Relaxed structures: Hf2Sn2S5Te3

One point defect at a time was put into Hf2Sn2S5Te3: Te vacancy (4-fold site); Sn interstitial. The perfect cell has 36 atoms. Its lattice was held, and the atoms relaxed.

Hf2Sn2S5Te3 (Cm), relaxed in r2SCAN:
{"group": "Cm", "cell": {"a": 13.7, "b": 7.402, "c": 7.831, "beta": 120.14}, "sites": [["Hf", "4b", 0.1457, 0.2649, 0.632], ["S", "2a", 0.107, 0.5, 0.8237], ["S", "2a", 0.1429, 0.5, 0.4144], ["S", "2a", 0.1515, 0, 0.4288], ["S", "4b", 0.3573, 0.2388, 0.8604], ["Sn", "2a", 0.334, 0, 0.0792], ["Sn", "2a", 0.3727, 0, 0.631], ["Te", "2a", 0.0994, 0, 0.8737], ["Te", "4b", 0.3932, 0.2878, 0.3821]]}

Hf2Sn2S5Te3 (Cm), relaxed in PBEsol:
{"group": "Cm", "cell": {"a": 13.539, "b": 7.284, "c": 7.9, "beta": 123.98}, "sites": [["Hf", "4b", 0.3536, 0.2395, 0.3651], ["S", "2a", 0.3589, 0.5, 0.5808], ["S", "2a", 0.3779, 0, 0.1628], ["S", "2a", 0.3883, 0, 0.6132], ["S", "4b", 0.1317, 0.2536, 0.1328], ["Sn", "2a", 0.1249, 0.5, 0.3651], ["Sn", "2a", 0.1427, 0.5, 0.9047], ["Te", "2a", 0.3977, 0.5, 0.1335], ["Te", "4b", 0.1194, 0.2029, 0.622]]}

A neutral Te vacancy (4-fold site) in Hf2Sn2S5Te3 (Cm), 36-atom cell, relaxed in r2SCAN:
35
Lattice="-4.2483 0 6.5782 9.4362 0 7.228 -6.8423 11.1027 -0.3249" pbc="T T T"
Te -3.027 8.778 2.358
Te -3.087 5.897 2.516
S 0.144 0.035 2.842
S 0.186 3.708 2.819
Hf -7.54 9.185 3.89
Sn -4.381 3.766 4.175
Hf -0.707 9.358 4.231
Sn 2.348 0.039 4.303
Hf -0.724 1.954 4.254
Hf -0.62 5.447 4.278
Te -9.224 11.084 5.407
S -2.069 3.741 5.499
S -5.606 9.334 5.469
S -5.663 5.499 5.616
S -1.775 11.063 5.672
Te -2.33 7.392 5.81
S 1.267 9.077 5.842
S 1.117 1.865 5.897
S 1.283 5.61 5.935
Te 4.463 3.608 6.027
Sn -6.814 11.066 6.957
Sn -0.03 7.36 7.34
Sn 6.734 3.781 7.633
Te -0.49 5.268 9.314
Te -0.507 9.429 9.302
S -3.932 7.367 9.512
S 2.655 0.057 9.687
Te 6.273 1.771 9.653
S 2.795 7.397 9.694
S 2.842 3.638 9.914
Sn -1.757 7.341 10.945
Hf 1.863 5.68 11.077
Hf 2.106 1.691 11.393
S 0.542 7.39 12.374
S 3.969 1.981 12.948

A neutral Te vacancy (4-fold site) in Hf2Sn2S5Te3 (Cm), 36-atom cell, relaxed in PBEsol:
35
Lattice="-4.4637 0 6.5179 9.0746 0 6.6192 -6.7692 10.9259 -0.0507" pbc="T T T"
Sn -2.403 3.656 0.658
Te -3.265 8.695 2.377
S -0.284 3.662 2.489
Te -3.344 5.84 2.47
S -0.035 0.036 2.672
Sn 2.219 0.043 4.092
Hf -0.901 1.899 4.115
Hf -7.608 9.063 4.055
Hf -0.882 9.194 4.134
Sn -4.473 3.688 4.209
Hf -0.839 5.408 4.155
S -2.106 3.675 5.475
Te -2.516 0 5.598
S 1.017 1.892 5.64
Te 4.26 3.561 5.597
S -5.633 9.156 5.558
S -1.937 10.906 5.577
S -5.687 5.436 5.696
S 1.141 5.46 5.682
Te -2.476 7.267 5.664
S 1.107 8.985 5.668
Sn -6.799 10.91 7.062
Sn -0.083 7.196 7.206
Te -0.984 9.389 8.993
Te 5.647 1.523 9.102
Te -0.962 5.131 9.083
S 2.107 7.283 9.077
S 2.08 0.064 9.156
S -4.381 7.279 9.268
S 2.314 3.589 9.382
Hf 1.451 5.555 10.703
Sn -2.181 7.246 10.671
Hf 1.635 1.716 10.908
S 0.186 7.305 12.001
S 3.536 1.87 12.393

A neutral Sn interstitial in Hf2Sn2S5Te3 (Cm), 36-atom cell, relaxed in r2SCAN:
37
Lattice="-4.2483 0 6.5782 9.4362 0 7.228 -6.8423 11.1027 -0.3249" pbc="T T T"
Sn -2.529 3.733 0.384
Te -3.063 5.913 2.453
Te -3.122 8.821 2.466
S 0.26 0.072 2.934
S 0.089 3.739 2.994
Hf -7.483 9.073 3.826
Sn -4.512 3.701 3.882
Sn -4.347 11.083 4.081
Hf -0.736 9.362 4.263
Hf -0.723 1.912 4.429
Hf -0.737 5.574 4.404
S -5.606 5.486 5.416
S -5.548 9.224 5.436
S -2.045 3.699 5.603
Te -9.036 10.942 5.595
S 4.81 0.024 5.846
S 1.289 1.751 5.901
S 1.244 5.653 5.942
Te -2.321 7.454 5.942
S 1.216 9.252 5.857
Te 4.53 3.7 6.125
Sn -6.543 10.966 7.1
Sn 0.088 7.467 7.394
Sn -3.133 2.148 7.589
Te -0.575 2.235 9.267
Te -0.578 5.257 9.324
S -4.272 11.093 9.261
Te -0.51 9.653 9.376
S 2.686 7.358 9.546
S -4.022 7.388 9.55
Te 6.401 1.472 9.686
S 2.758 3.66 9.711
Sn -1.835 7.427 11.001
Hf 1.871 5.619 11.089
Hf 1.892 1.759 11.157
S 0.646 7.405 12.363
S 3.826 1.856 12.665

A neutral Sn interstitial in Hf2Sn2S5Te3 (Cm), 36-atom cell, relaxed in PBEsol:
37
Lattice="-4.4637 0 6.5179 9.0746 0 6.6192 -6.7692 10.9259 -0.0507" pbc="T T T"
Sn -2.448 3.706 0.615
Te -3.322 8.746 2.43
Te -3.313 5.867 2.456
S 0.051 0.082 2.736
S -0.258 3.676 2.666
Sn -4.59 3.678 4.007
Hf -7.571 8.944 3.975
Sn 2.315 0.001 4.199
Hf -0.915 5.49 4.245
Hf -0.884 9.175 4.174
Hf -0.91 1.895 4.251
S -2.147 3.649 5.532
S -5.635 9.076 5.541
S 4.665 0.007 5.558
S -5.687 5.437 5.595
Te -9.173 10.784 5.625
S 1.117 1.8 5.681
Te 4.263 3.636 5.708
S 1.109 5.476 5.676
S 1.108 9.106 5.667
Te -2.481 7.321 5.765
Sn 0.015 7.284 7.186
Sn -6.661 10.846 7.15
Sn -3.414 2.029 7.418
Te -0.885 2.2 8.996
Te -1.034 5.126 8.972
Te -0.968 9.483 8.973
Te 5.785 1.443 9.07
S 2.209 7.21 9.065
S -4.62 10.918 9.103
S 2.278 3.595 9.275
S -4.474 7.276 9.286
Hf 1.428 5.496 10.693
Sn -2.228 7.301 10.666
Hf 1.464 1.725 10.769
S 0.25 7.302 11.963
S 3.4 1.836 12.251
